Relaxed structures: InGaSb2

In InGaSb2, every Sb atom was replaced by P, As or Bi. Each began in the structure of InGaSb2, and the atoms and the lattice relaxed within its symmetry.

InGaBi2 (P-4m2), held on the lattice of InGaSb2, relaxed in PBEsol (Quantum ESPRESSO):
{"group": "P-4m2", "cell": {"a": 4.468, "c": 6.326}, "sites": [["Bi", "2g", 0, 0.5, 0.2324], ["Ga", "1a", 0, 0, 0], ["In", "1c", 0.5, 0.5, 0.5]]}
